Relaxed structures: CdZnTe2

In CdZnTe2, every Te atom was replaced by S or Se. Each began in the structure of CdZnTe2, and the atoms and the lattice relaxed within its symmetry.

CdZnS2 (R-3m), unstable to distortion according to a learned potential, relaxed in PBEsol (GPAW):
{"group": "R-3m", "cell": {"a": 3.67, "c": 18.145}, "sites": [["Cd", "3a", 0, 0, 0], ["S", "6c", 0, 0, 0.2429], ["Zn", "3b", 0, 0, 0.5]]}
